Relaxed structures: La2TaAsO8

Biaxial strain was applied to La2TaAsO8 in the (001) plane. Positive strain is tensile. Indices refer to the conventional cell of the ordered crystal (Cm). The atoms and the rest of the lattice relaxed, so that the only stress is the imposed one.

La2TaAsO8 (Cm), unstable to distortion according to a learned potential, relaxed in PBEsol (VASP):
{"group": "Cm", "cell": {"a": 14.082, "b": 3.906, "c": 5.541, "beta": 92.62}, "sites": [["As", "2a", 0.0886, 0.5, 0.2252], ["La", "2a", 0.1526, 0, 0.679], ["La", "2a", 0.3317, 0.5, 0.1698], ["O", "2a", 0.0331, 0.5, 0.5372], ["O", "2a", 0.088, 0, 0.2547], ["O", "2a", 0.1593, 0.5, 0.9642], ["O", "2a", 0.1962, 0.5, 0.4225], ["O", "2a", 0.3021, 0, 0.9121], ["O", "2a", 0.3346, 0, 0.4359], ["O", "2a", 0.4248, 0.5, 0.7444], ["O", "2a", 0.4736, 0, 0.0745], ["Ta", "2a", 0.4155, 0, 0.7139]]}

La2TaAsO8 (Cm), unstable to distortion according to a learned potential, relaxed in PBE (CP2K):
{"group": "Cm", "cell": {"a": 14.308, "b": 3.944, "c": 5.638, "beta": 93.04}, "sites": [["As", "2a", 0.4114, 0, 0.7751], ["La", "2a", 0.1688, 0, 0.8343], ["La", "2a", 0.3508, 0.5, 0.3177], ["O", "2a", 0.0258, 0.5, 0.9295], ["O", "2a", 0.0777, 0, 0.2595], ["O", "2a", 0.1607, 0.5, 0.568], ["O", "2a", 0.1963, 0.5, 0.0958], ["O", "2a", 0.3042, 0, 0.5744], ["O", "2a", 0.3396, 0, 0.032], ["O", "2a", 0.4122, 0.5, 0.7378], ["O", "2a", 0.4672, 0, 0.452], ["Ta", "2a", 0.0853, 0.5, 0.2906]]}

La2TaAsO8 (Cm), -1% biaxial strain in the (001) plane, relaxed in PBEsol (VASP):
{"group": "Cm", "cell": {"a": 13.945, "b": 3.868, "c": 5.614, "beta": 92.45}, "sites": [["As", "2a", 0.4124, 0, 0.7786], ["La", "2a", 0.165, 0, 0.8308], ["La", "2a", 0.3465, 0.5, 0.3283], ["O", "2a", 0.0301, 0.5, 0.9188], ["O", "2a", 0.0695, 0, 0.2463], ["O", "2a", 0.1659, 0.5, 0.5558], ["O", "2a", 0.1981, 0.5, 0.0878], ["O", "2a", 0.3032, 0, 0.5872], ["O", "2a", 0.3435, 0, 0.04], ["O", "2a", 0.4162, 0.5, 0.7439], ["O", "2a", 0.4664, 0, 0.4648], ["Ta", "2a", 0.0833, 0.5, 0.2844]]}

La2TaAsO8 (Cm), -1% biaxial strain in the (001) plane, relaxed in PBE (CP2K):
{"group": "Cm", "cell": {"a": 14.155, "b": 3.904, "c": 5.727, "beta": 93.03}, "sites": [["As", "2a", 0.0886, 0.5, 0.2203], ["La", "2a", 0.1499, 0, 0.6753], ["La", "2a", 0.3356, 0.5, 0.1632], ["O", "2a", 0.034, 0.5, 0.5511], ["O", "2a", 0.0815, 0, 0.2658], ["O", "2a", 0.1587, 0.5, 0.9656], ["O", "2a", 0.1967, 0.5, 0.4163], ["O", "2a", 0.3036, 0, 0.9037], ["O", "2a", 0.3389, 0, 0.4375], ["O", "2a", 0.4259, 0.5, 0.7486], ["O", "2a", 0.4712, 0, 0.0769], ["Ta", "2a", 0.4154, 0, 0.709]]}

La2TaAsO8 (Cm), -2% biaxial strain in the (001) plane, relaxed in PBEsol (VASP):
{"group": "Cm", "cell": {"a": 13.804, "b": 3.829, "c": 5.695, "beta": 92.22}, "sites": [["As", "2a", 0.4134, 0, 0.7823], ["La", "2a", 0.1608, 0, 0.8294], ["La", "2a", 0.3459, 0.5, 0.3351], ["O", "2a", 0.0339, 0.5, 0.9124], ["O", "2a", 0.0624, 0, 0.2364], ["O", "2a", 0.1658, 0.5, 0.5464], ["O", "2a", 0.1984, 0.5, 0.0883], ["O", "2a", 0.3025, 0, 0.5985], ["O", "2a", 0.348, 0, 0.0459], ["O", "2a", 0.4212, 0.5, 0.7431], ["O", "2a", 0.4659, 0, 0.4679], ["Ta", "2a", 0.0818, 0.5, 0.2812]]}

La2TaAsO8 (Cm), -2% biaxial strain in the (001) plane, relaxed in PBE (CP2K):
{"group": "Cm", "cell": {"a": 14.012, "b": 3.864, "c": 5.825, "beta": 93.12}, "sites": [["As", "2a", 0.0888, 0.5, 0.2154], ["La", "2a", 0.1497, 0, 0.6695], ["La", "2a", 0.3393, 0.5, 0.1613], ["O", "2a", 0.0352, 0.5, 0.5563], ["O", "2a", 0.0764, 0, 0.2675], ["O", "2a", 0.1572, 0.5, 0.9639], ["O", "2a", 0.1972, 0.5, 0.4079], ["O", "2a", 0.3033, 0, 0.9019], ["O", "2a", 0.339, 0, 0.4419], ["O", "2a", 0.4295, 0.5, 0.7567], ["O", "2a", 0.4687, 0, 0.0822], ["Ta", "2a", 0.4157, 0, 0.7087]]}

La2TaAsO8 (Cm), -3% biaxial strain in the (001) plane, relaxed in PBEsol (VASP):
{"group": "Cm", "cell": {"a": 13.663, "b": 3.789, "c": 5.772, "beta": 91.94}, "sites": [["As", "2a", 0.0855, 0.5, 0.2143], ["La", "2a", 0.1546, 0, 0.6592], ["La", "2a", 0.3439, 0.5, 0.1746], ["O", "2a", 0.0344, 0.5, 0.5278], ["O", "2a", 0.0739, 0, 0.2566], ["O", "2a", 0.1461, 0.5, 0.9467], ["O", "2a", 0.1981, 0.5, 0.3897], ["O", "2a", 0.3012, 0, 0.9113], ["O", "2a", 0.3345, 0, 0.4638], ["O", "2a", 0.445, 0.5, 0.7727], ["O", "2a", 0.4626, 0, 0.093], ["Ta", "2a", 0.4201, 0, 0.7235]]}

La2TaAsO8 (Cm), -3% biaxial strain in the (001) plane, relaxed in PBE (CP2K):
{"group": "Cm", "cell": {"a": 13.871, "b": 3.825, "c": 6.049, "beta": 94.4}, "sites": [["As", "2a", 0.0926, 0.5, 0.1971], ["La", "2a", 0.1473, 0, 0.6617], ["La", "2a", 0.344, 0.5, 0.154], ["O", "2a", 0.0379, 0.5, 0.5998], ["O", "2a", 0.0715, 0, 0.2655], ["O", "2a", 0.1626, 0.5, 0.9681], ["O", "2a", 0.1944, 0.5, 0.4022], ["O", "2a", 0.3025, 0, 0.8967], ["O", "2a", 0.3405, 0, 0.4358], ["O", "2a", 0.425, 0.5, 0.7638], ["O", "2a", 0.4689, 0, 0.084], ["Ta", "2a", 0.4127, 0, 0.7044]]}

La2TaAsO8 (Cm), -3% biaxial strain in the (001) plane, other dimensions held, relaxed in PBEsol (VASP):
{"group": "Cm", "cell": {"a": 13.663, "b": 3.789, "c": 5.539, "beta": 92.55}, "sites": [["As", "2a", 0.0878, 0.5, 0.219], ["La", "2a", 0.1522, 0, 0.6708], ["La", "2a", 0.3398, 0.5, 0.1754], ["O", "2a", 0.0334, 0.5, 0.5293], ["O", "2a", 0.0792, 0, 0.2459], ["O", "2a", 0.155, 0.5, 0.9537], ["O", "2a", 0.1984, 0.5, 0.4098], ["O", "2a", 0.3003, 0, 0.9146], ["O", "2a", 0.3308, 0, 0.4495], ["O", "2a", 0.4397, 0.5, 0.7591], ["O", "2a", 0.4663, 0, 0.0868], ["Ta", "2a", 0.4171, 0, 0.7195]]}

La2TaAsO8 (Cm), -3% biaxial strain in the (001) plane, other dimensions held, relaxed in PBE (CP2K):
{"group": "Cm", "cell": {"a": 13.869, "b": 3.825, "c": 5.64, "beta": 92.95}, "sites": [["As", "2a", 0.4114, 0, 0.78], ["La", "2a", 0.1598, 0, 0.8298], ["La", "2a", 0.35, 0.5, 0.3254], ["O", "2a", 0.0318, 0.5, 0.9196], ["O", "2a", 0.0668, 0, 0.2473], ["O", "2a", 0.1648, 0.5, 0.5568], ["O", "2a", 0.1977, 0.5, 0.0937], ["O", "2a", 0.3016, 0, 0.5857], ["O", "2a", 0.3423, 0, 0.0392], ["O", "2a", 0.4231, 0.5, 0.7433], ["O", "2a", 0.4664, 0, 0.459], ["Ta", "2a", 0.0842, 0.5, 0.2868]]}
